Orthorhombic ErFe6Ga6 from first principles

The starting structure is Materials Project mp-1104959.

Method
VASP relaxed the atoms and the lattice in PBE, with PBE PAW potentials (Fe_pv, Ga_d, Er_3), a 520 eV cutoff, Gaussian smearing of 0.1 eV and 6×6×6 k-points along the computed cell's own vectors. The spins are collinear and spin–orbit coupling is left out, so no moment has an orbital part. An atom's moment is the part within a sphere round it, so the atoms' moments needn't add up to the cell's. In a test, such moments on V to Ni lay typically 0.2 to 0.4 μB from measured ordered moments. In a test, a search of spin orders like the one below ended with antiparallel spins for three in four known antiferromagnets, and with parallel ones for seven in eight ferromagnets.

Computing times, on virtual CPUs of a shared Intel Xeon server
Method | k-points | Work | Runs | Total CPU time
PBE (VASP) | 6×6×6 | 1 cell of 13 atoms, relaxed | 6 | 5.5 h
A total includes any relaxation, mostly from another method's geometry, and further runs for band edges, spin states, other properties or references, whose cells and meshes can differ.

The 4f electrons of Er are frozen in the core, as in Er³⁺, so no computed moment includes theirs. By Hund's rules the free ion has 9 μB, from spin and orbit together, and a crystal's field can lower that. The PBE formation energy is against the pure elements, each relaxed by the same method, and has no fitted corrections. In a test on known compounds, such values lay typically 0.05 eV per atom from measured enthalpies, and over 0.18 in one case of ten. It doesn't show whether the crystal is stable against other compounds.

Structure
The crystal is orthorhombic (Immm). Its 13-atom cell in JSON:
{"lattice_angstrom": [[-2.5102, 4.2438, 4.3214], [2.5102, -4.2438, 4.3214], [2.5102, 4.2438, -4.3214]], "species": ["Fe", "Fe", "Fe", "Fe", "Fe", "Fe", "Ga", "Ga", "Ga", "Ga", "Ga", "Ga", "Er"], "fractional": [[0.7569, 0.5, 0.2569], [0.2431, 0.5, 0.7431], [0.0, 0.0, 0.5], [0.0, 0.5, 0.0], [0.5, 0.0, 0.0], [0.5, 0.5, 0.5], [0.332, 0.0, 0.332], [0.668, 0.0, 0.668], [0.6562, 0.6562, 0.0], [0.3438, 0.3438, 0.0], [0.1825, 0.6825, 0.5], [0.8175, 0.3175, 0.5], [0.0, 0.0, 0.0]]}

Spin moments in μB, without the 4f electrons of Er, in the same order of atoms:
PBE: 1.96 1.96 1.92 1.92 1.92 1.92 −0.05 −0.05 −0.06 −0.06 −0.07 −0.07 −0.23

Results
Net spin moment of the 13-atom cell, without the 4f electrons of Er: PBE gives 10.90 μB
Formation energy: PBE gives −0.315 eV/atom
Volume: PBE gives 14.16 Å³ per atom

In PBE the state given has parallel spins, and no gap or one of under 0.1 eV. Its spins started with sizes of 3 μB on Fe. The crystal was first relaxed from a start with parallel spins, and two other patterns of signs were then tried at that geometry. The first state is the one given. The nearest other had antiparallel spins that cancel, and lay 23 meV per atom of Fe above it. An order that wasn't tried may lie lower. The relaxation kept the symmetry of the atoms and their starting spins. Any distortions of under 0.02 Å were then averaged out.